Crystal record: LuFe10Si2 (Immm)

The starting structure is Materials Project mp-1222514.

Method
VASP relaxed the atoms and the lattice in PBE, with PBE PAW potentials (Si, Fe_pv, Lu_3), a 520 eV cutoff, Gaussian smearing of 0.1 eV and 6×6×6 k-points along the computed cell's own vectors. The spins are collinear and spin–orbit coupling is left out, so no moment has an orbital part. An atom's moment is the part within a sphere round it, so the atoms' moments needn't add up to the cell's. In a test, such moments on V to Ni lay typically 0.2 to 0.4 μB from measured ordered moments. In a test, a search of spin orders like the one below ended with antiparallel spins for three in four known antiferromagnets, and with parallel ones for seven in eight ferromagnets.

Computing times, on virtual CPUs of a shared server
Method | k-points | Work | Runs | Total CPU time
PBE (VASP) | 6×6×6 | 1 cell of 13 atoms, relaxed | 7 | 45 h
A total includes any relaxation, mostly from another method's geometry, and further runs for band edges, spin states, other properties or references, whose cells and meshes can differ.

The PBE formation energy is against the pure elements, each relaxed by the same method, and has no fitted corrections. In a test on known compounds, such values lay typically 0.05 eV per atom from measured enthalpies, and over 0.18 in one case of ten. It doesn't show whether the crystal is stable against other compounds.

Structure
The crystal is orthorhombic, Immm (No. 71), with a = 4.734 Å, b = 8.236 Å, c = 8.296 Å. These and the sites are of the conventional cell, and the computed one has 13 atoms.

Element | Site | Position | Spin moment in PBE (μB)
Si | 4j | 1/2, 0, 0.2330 | −0.09
Fe | 4i | 0, 0, 0.3610 | 2.33
Fe | 4g | 0, 0.3535, 0 | 2.36
Fe | 4h | 1/2, 0.2058, 0 | 2.12
Fe | 8k | 1/4, 1/4, 1/4 | 1.85
Lu | 2a | 0, 0, 0 | −0.30

Results
Property | Method and value
Net spin moment of the 13-atom cell | PBE gives 20.12 μB
Formation energy | PBE gives −0.258 eV/atom
Volume | PBE gives 12.44 Å³ per atom

In PBE the state given has parallel spins, and no gap or one of under 0.1 eV. Its spins started with sizes of 3 μB on Fe. The crystal was first relaxed from a start with parallel spins, and one other pattern of signs was then tried at that geometry. The first state is the one given. The other had antiparallel spins that cancel, and lay 38 meV per atom of Fe above it. An order that wasn't tried may lie lower. The relaxation kept the symmetry of the atoms and their starting spins. Any distortions of under 0.02 Å were then averaged out.